Relaxed structures: In2GaN3

In In2GaN3, every In atom was replaced by Sc or As. Each began in the structure of In2GaN3, and the atoms and the lattice relaxed within its symmetry.

In2GaN3 (P3m1), relaxed in r2SCAN+SOC (our DFT code):
{"group": "P3m1", "cell": {"a": 3.415, "c": 8.421}, "sites": [["Ga", "1a", 0, 0, 0.6636], ["In", "1b", "1/3", "2/3", 0.9908], ["In", "1c", "2/3", "1/3", 0.3413], ["N", "1a", 0, 0, 0.4353], ["N", "1b", "1/3", "2/3", 0.7325], ["N", "1c", "2/3", "1/3", 0.0864]]}

In2GaN3 (P3m1), relaxed in r2SCAN-L (VASP):
{"group": "P3m1", "cell": {"a": 3.431, "c": 8.457}, "sites": [["Ga", "1a", 0, 0, 0.6637], ["In", "1b", "1/3", "2/3", 0.9907], ["In", "1c", "2/3", "1/3", 0.3415], ["N", "1a", 0, 0, 0.4355], ["N", "1b", "1/3", "2/3", 0.7323], ["N", "1c", "2/3", "1/3", 0.0864]]}

In2GaN3 (P3m1), relaxed in HISS (our DFT code):
{"group": "P3m1", "cell": {"a": 3.384, "c": 8.337}, "sites": [["Ga", "1a", 0, 0, 0.6634], ["In", "1b", "1/3", "2/3", 0.9915], ["In", "1c", "2/3", "1/3", 0.3413], ["N", "1a", 0, 0, 0.4342], ["N", "1b", "1/3", "2/3", 0.7335], ["N", "1c", "2/3", "1/3", 0.0861]]}

In2GaN3 (P3m1), relaxed in HSE06 (our DFT code):
{"group": "P3m1", "cell": {"a": 3.41, "c": 8.398}, "sites": [["Ga", "1a", 0, 0, 0.6635], ["In", "1b", "1/3", "2/3", 0.9913], ["In", "1c", "2/3", "1/3", 0.3413], ["N", "1a", 0, 0, 0.4344], ["N", "1b", "1/3", "2/3", 0.7332], ["N", "1c", "2/3", "1/3", 0.0862]]}

Sc2GaN3 (P3m1), relaxed in r2SCAN (our DFT code):
{"group": "P3m1", "cell": {"a": 3.357, "c": 8.256}, "sites": [["Ga", "1a", 0, 0, 0.6636], ["N", "1a", 0, 0, 0.4278], ["N", "1b", "1/3", "2/3", 0.7383], ["N", "1c", "2/3", "1/3", 0.0846], ["Sc", "1b", "1/3", "2/3", 0.9949], ["Sc", "1c", "2/3", "1/3", 0.3409]]}

Sc2GaN3 (P3m1), relaxed in LDA (VASP):
{"group": "P3m1", "cell": {"a": 3.315, "c": 8.173}, "sites": [["Ga", "1a", 0, 0, 0.6643], ["N", "1a", 0, 0, 0.428], ["N", "1b", "1/3", "2/3", 0.7386], ["N", "1c", "2/3", "1/3", 0.0844], ["Sc", "1b", "1/3", "2/3", 0.9948], ["Sc", "1c", "2/3", "1/3", 0.3399]]}

Sc2GaN3 (P3m1), relaxed in r2SCAN+SOC (our DFT code):
{"group": "P3m1", "cell": {"a": 3.357, "c": 8.256}, "sites": [["Ga", "1a", 0, 0, 0.6636], ["N", "1a", 0, 0, 0.4278], ["N", "1b", "1/3", "2/3", 0.7382], ["N", "1c", "2/3", "1/3", 0.0846], ["Sc", "1b", "1/3", "2/3", 0.9949], ["Sc", "1c", "2/3", "1/3", 0.3409]]}

Sc2GaN3 (P3m1), relaxed in r2SCAN-L (VASP):
{"group": "P3m1", "cell": {"a": 3.364, "c": 8.257}, "sites": [["Ga", "1a", 0, 0, 0.664], ["N", "1a", 0, 0, 0.4273], ["N", "1b", "1/3", "2/3", 0.7386], ["N", "1c", "2/3", "1/3", 0.0844], ["Sc", "1b", "1/3", "2/3", 0.9951], ["Sc", "1c", "2/3", "1/3", 0.3407]]}

Sc2GaN3 (P3m1), relaxed in HISS (our DFT code):
{"group": "P3m1", "cell": {"a": 3.344, "c": 8.216}, "sites": [["Ga", "1a", 0, 0, 0.6634], ["N", "1a", 0, 0, 0.4281], ["N", "1b", "1/3", "2/3", 0.7377], ["N", "1c", "2/3", "1/3", 0.0846], ["Sc", "1b", "1/3", "2/3", 0.9948], ["Sc", "1c", "2/3", "1/3", 0.3414]]}

Sc2GaN3 (P3m1), relaxed in HSE06 (our DFT code):
{"group": "P3m1", "cell": {"a": 3.355, "c": 8.243}, "sites": [["Ga", "1a", 0, 0, 0.6635], ["N", "1a", 0, 0, 0.4272], ["N", "1b", "1/3", "2/3", 0.7387], ["N", "1c", "2/3", "1/3", 0.0846], ["Sc", "1b", "1/3", "2/3", 0.9952], ["Sc", "1c", "2/3", "1/3", 0.3409]]}

As2GaN3 (P3m1), unstable to distortion according to a learned potential, relaxed in r2SCAN (our DFT code) (doubtful: two programs disagree under PBEsol):
{"group": "P3m1", "cell": {"a": 3.073, "c": 12.091}, "sites": [["As", "1b", "1/3", "2/3", 0.9973], ["As", "1c", "2/3", "1/3", 0.3782], ["Ga", "1a", 0, 0, 0.6662], ["N", "1a", 0, 0, 0.4543], ["N", "1b", "1/3", "2/3", 0.6816], ["N", "1c", "2/3", "1/3", 0.0724]]}

As2GaN3 (P3m1), unstable to distortion according to a learned potential, relaxed in PBEsol (our DFT code) (doubtful: two programs disagree under PBEsol):
{"group": "P3m1", "cell": {"a": 3.075, "c": 11.501}, "sites": [["As", "1b", "1/3", "2/3", 0.9976], ["As", "1c", "2/3", "1/3", 0.3731], ["Ga", "1a", 0, 0, 0.6611], ["N", "1a", 0, 0, 0.4554], ["N", "1b", "1/3", "2/3", 0.6848], ["N", "1c", "2/3", "1/3", 0.0781]]}

As2GaN3 (P3m1), unstable to distortion according to a learned potential, relaxed in LDA (VASP) (doubtful: it relaxed to a cell whose proportions differ from the given one's by over 8%):
{"group": "P3m1", "cell": {"a": 3.062, "c": 10.965}, "sites": [["As", "1b", "1/3", "2/3", 0.9946], ["As", "1c", "2/3", "1/3", 0.3697], ["Ga", "1a", 0, 0, 0.6623], ["N", "1a", 0, 0, 0.4563], ["N", "1b", "1/3", "2/3", 0.6884], ["N", "1c", "2/3", "1/3", 0.0787]]}

As2GaN3 (P3m1), unstable to distortion according to a learned potential, relaxed in r2SCAN+SOC (our DFT code):
{"group": "P3m1", "cell": {"a": 3.073, "c": 12.09}, "sites": [["As", "1b", "1/3", "2/3", 0.9974], ["As", "1c", "2/3", "1/3", 0.3781], ["Ga", "1a", 0, 0, 0.6663], ["N", "1a", 0, 0, 0.4542], ["N", "1b", "1/3", "2/3", 0.6816], ["N", "1c", "2/3", "1/3", 0.0724]]}

As2GaN3 (P3m1), unstable to distortion according to a learned potential, relaxed in r2SCAN-L (VASP):
{"group": "P3m1", "cell": {"a": 3.089, "c": 11.736}, "sites": [["As", "1b", "1/3", "2/3", 0.9963], ["As", "1c", "2/3", "1/3", 0.3748], ["Ga", "1a", 0, 0, 0.6644], ["N", "1a", 0, 0, 0.4554], ["N", "1b", "1/3", "2/3", 0.6837], ["N", "1c", "2/3", "1/3", 0.0755]]}

As2GaN3 (P3m1), unstable to distortion according to a learned potential, relaxed in HISS (our DFT code) (doubtful: it relaxed to a cell whose proportions differ from the given one's by over 8%):
{"group": "P3m1", "cell": {"a": 3.04, "c": 13.344}, "sites": [["As", "1b", "1/3", "2/3", 0.9983], ["As", "1c", "2/3", "1/3", 0.3851], ["Ga", "1a", 0, 0, 0.6745], ["N", "1a", 0, 0, 0.449], ["N", "1b", "1/3", "2/3", 0.6808], ["N", "1c", "2/3", "1/3", 0.0623]]}

As2GaN3 (P3m1), unstable to distortion according to a learned potential, relaxed in HSE06 (our DFT code) (doubtful: it relaxed to a cell whose proportions differ from the given one's by over 8%):
{"group": "P3m1", "cell": {"a": 3.06, "c": 13.258}, "sites": [["As", "1b", "1/3", "2/3", 0], ["As", "1c", "2/3", "1/3", 0.3768], ["Ga", "1a", 0, 0, 0.6776], ["N", "1a", 0, 0, 0.4436], ["N", "1b", "1/3", "2/3", 0.6853], ["N", "1c", "2/3", "1/3", 0.0668]]}

Sc2GaN3 (P3m1), held on the lattice of In2GaN3, relaxed in r2SCAN (our DFT code):
{"group": "P3m1", "cell": {"a": 3.415, "c": 8.422}, "sites": [["Ga", "1a", 0, 0, 0.6625], ["N", "1a", 0, 0, 0.4273], ["N", "1b", "1/3", "2/3", 0.7389], ["N", "1c", "2/3", "1/3", 0.0847], ["Sc", "1b", "1/3", "2/3", 0.9954], ["Sc", "1c", "2/3", "1/3", 0.3411]]}

Sc2GaN3 (P3m1), held on the lattice of In2GaN3, relaxed in PBEsol (our DFT code):
{"group": "P3m1", "cell": {"a": 3.409, "c": 8.408}, "sites": [["Ga", "1a", 0, 0, 0.6628], ["N", "1a", 0, 0, 0.4263], ["N", "1b", "1/3", "2/3", 0.7399], ["N", "1c", "2/3", "1/3", 0.0846], ["Sc", "1b", "1/3", "2/3", 0.9959], ["Sc", "1c", "2/3", "1/3", 0.3404]]}

Sc2GaN3 (P3m1), held on the lattice of In2GaN3, relaxed in LDA (VASP):
{"group": "P3m1", "cell": {"a": 3.381, "c": 8.343}, "sites": [["Ga", "1a", 0, 0, 0.6627], ["N", "1a", 0, 0, 0.4272], ["N", "1b", "1/3", "2/3", 0.7394], ["N", "1c", "2/3", "1/3", 0.0846], ["Sc", "1b", "1/3", "2/3", 0.9958], ["Sc", "1c", "2/3", "1/3", 0.3403]]}

Sc2GaN3 (P3m1), held on the lattice of In2GaN3, relaxed in r2SCAN+SOC (our DFT code):
{"group": "P3m1", "cell": {"a": 3.415, "c": 8.421}, "sites": [["Ga", "1a", 0, 0, 0.6625], ["N", "1a", 0, 0, 0.4273], ["N", "1b", "1/3", "2/3", 0.7389], ["N", "1c", "2/3", "1/3", 0.0847], ["Sc", "1b", "1/3", "2/3", 0.9954], ["Sc", "1c", "2/3", "1/3", 0.3411]]}

Sc2GaN3 (P3m1), held on the lattice of In2GaN3, relaxed in r2SCAN-L (VASP):
{"group": "P3m1", "cell": {"a": 3.431, "c": 8.457}, "sites": [["Ga", "1a", 0, 0, 0.6622], ["N", "1a", 0, 0, 0.4264], ["N", "1b", "1/3", "2/3", 0.7397], ["N", "1c", "2/3", "1/3", 0.0849], ["Sc", "1b", "1/3", "2/3", 0.9959], ["Sc", "1c", "2/3", "1/3", 0.3409]]}

Sc2GaN3 (P3m1), held on the lattice of In2GaN3, relaxed in HISS (our DFT code):
{"group": "P3m1", "cell": {"a": 3.384, "c": 8.337}, "sites": [["Ga", "1a", 0, 0, 0.6626], ["N", "1a", 0, 0, 0.4279], ["N", "1b", "1/3", "2/3", 0.738], ["N", "1c", "2/3", "1/3", 0.0848], ["Sc", "1b", "1/3", "2/3", 0.995], ["Sc", "1c", "2/3", "1/3", 0.3416]]}

Sc2GaN3 (P3m1), held on the lattice of In2GaN3, relaxed in HSE06 (our DFT code):
{"group": "P3m1", "cell": {"a": 3.41, "c": 8.398}, "sites": [["Ga", "1a", 0, 0, 0.6626], ["N", "1a", 0, 0, 0.4267], ["N", "1b", "1/3", "2/3", 0.7393], ["N", "1c", "2/3", "1/3", 0.0847], ["Sc", "1b", "1/3", "2/3", 0.9956], ["Sc", "1c", "2/3", "1/3", 0.3411]]}
